Relaxed structures: BaTe

In BaTe, every Ba atom was replaced by Ca or Sr. Each began in the structure of BaTe, and the atoms and the lattice relaxed within its symmetry.

BaTe (Pm-3m), relaxed in rVV10 (Quantum ESPRESSO):
{"group": "Pm-3m", "cell": {"a": 4.255}, "sites": [["Ba", "1a", 0, 0, 0], ["Te", "1b", 0.5, 0.5, 0.5]]}

BaTe (Pm-3m), relaxed in vdW-DF3-opt2 (Quantum ESPRESSO):
{"group": "Pm-3m", "cell": {"a": 4.199}, "sites": [["Ba", "1a", 0, 0, 0], ["Te", "1b", 0.5, 0.5, 0.5]]}

BaTe (Pm-3m), relaxed in MS2 (VASP):
{"group": "Pm-3m", "cell": {"a": 4.216}, "sites": [["Ba", "1a", 0, 0, 0], ["Te", "1b", 0.5, 0.5, 0.5]]}

BaTe (Pm-3m), relaxed in PBE0 (VASP):
{"group": "Pm-3m", "cell": {"a": 4.223}, "sites": [["Ba", "1a", 0, 0, 0], ["Te", "1b", 0.5, 0.5, 0.5]]}

CaTe (Pm-3m), unstable to distortion according to a learned potential, relaxed in PBEsol (VASP):
{"group": "Pm-3m", "cell": {"a": 3.869}, "sites": [["Ca", "1a", 0, 0, 0], ["Te", "1b", 0.5, 0.5, 0.5]]}

CaTe (Pm-3m), unstable to distortion according to a learned potential, relaxed in rVV10 (Quantum ESPRESSO):
{"group": "Pm-3m", "cell": {"a": 3.937}, "sites": [["Ca", "1a", 0, 0, 0], ["Te", "1b", 0.5, 0.5, 0.5]]}

CaTe (Pm-3m), unstable to distortion according to a learned potential, relaxed in vdW-DF3-opt2 (Quantum ESPRESSO):
{"group": "Pm-3m", "cell": {"a": 3.885}, "sites": [["Ca", "1a", 0, 0, 0], ["Te", "1b", 0.5, 0.5, 0.5]]}

CaTe (Pm-3m), unstable to distortion according to a learned potential, relaxed in MS2 (VASP):
{"group": "Pm-3m", "cell": {"a": 3.91}, "sites": [["Ca", "1a", 0, 0, 0], ["Te", "1b", 0.5, 0.5, 0.5]]}

CaTe (Pm-3m), unstable to distortion according to a learned potential, relaxed in PBE0 (VASP):
{"group": "Pm-3m", "cell": {"a": 3.916}, "sites": [["Ca", "1a", 0, 0, 0], ["Te", "1b", 0.5, 0.5, 0.5]]}

SrTe (Pm-3m), unstable to distortion according to a learned potential, relaxed in rVV10 (Quantum ESPRESSO):
{"group": "Pm-3m", "cell": {"a": 4.092}, "sites": [["Sr", "1a", 0, 0, 0], ["Te", "1b", 0.5, 0.5, 0.5]]}

SrTe (Pm-3m), unstable to distortion according to a learned potential, relaxed in vdW-DF3-opt2 (Quantum ESPRESSO):
{"group": "Pm-3m", "cell": {"a": 4.039}, "sites": [["Sr", "1a", 0, 0, 0], ["Te", "1b", 0.5, 0.5, 0.5]]}

SrTe (Pm-3m), unstable to distortion according to a learned potential, relaxed in MS2 (VASP):
{"group": "Pm-3m", "cell": {"a": 4.067}, "sites": [["Sr", "1a", 0, 0, 0], ["Te", "1b", 0.5, 0.5, 0.5]]}

SrTe (Pm-3m), unstable to distortion according to a learned potential, relaxed in PBE0 (VASP):
{"group": "Pm-3m", "cell": {"a": 4.068}, "sites": [["Sr", "1a", 0, 0, 0], ["Te", "1b", 0.5, 0.5, 0.5]]}

SrTe (Pm-3m), held on the lattice of BaTe, relaxed in HSE06 (our DFT code):
{"group": "Pm-3m", "cell": {"a": 4.226}, "sites": [["Sr", "1a", 0, 0, 0], ["Te", "1b", 0.5, 0.5, 0.5]]}

SrTe (Pm-3m), held on the lattice of BaTe, relaxed in PBEsol (VASP):
{"group": "Pm-3m", "cell": {"a": 4.162}, "sites": [["Sr", "1a", 0, 0, 0], ["Te", "1b", 0.5, 0.5, 0.5]]}

SrTe (Pm-3m), held on the lattice of BaTe, relaxed in r2SCAN (our DFT code):
{"group": "Pm-3m", "cell": {"a": 4.243}, "sites": [["Sr", "1a", 0, 0, 0], ["Te", "1b", 0.5, 0.5, 0.5]]}

SrTe (Pm-3m), held on the lattice of BaTe, relaxed in rVV10 (Quantum ESPRESSO):
{"group": "Pm-3m", "cell": {"a": 4.255}, "sites": [["Sr", "1a", 0, 0, 0], ["Te", "1b", 0.5, 0.5, 0.5]]}

SrTe (Pm-3m), held on the lattice of BaTe, relaxed in vdW-DF3-opt2 (Quantum ESPRESSO):
{"group": "Pm-3m", "cell": {"a": 4.199}, "sites": [["Sr", "1a", 0, 0, 0], ["Te", "1b", 0.5, 0.5, 0.5]]}

SrTe (Pm-3m), held on the lattice of BaTe, relaxed in MS2 (VASP):
{"group": "Pm-3m", "cell": {"a": 4.217}, "sites": [["Sr", "1a", 0, 0, 0], ["Te", "1b", 0.5, 0.5, 0.5]]}

SrTe (Pm-3m), held on the lattice of BaTe, relaxed in PBE0 (VASP):
{"group": "Pm-3m", "cell": {"a": 4.223}, "sites": [["Sr", "1a", 0, 0, 0], ["Te", "1b", 0.5, 0.5, 0.5]]}
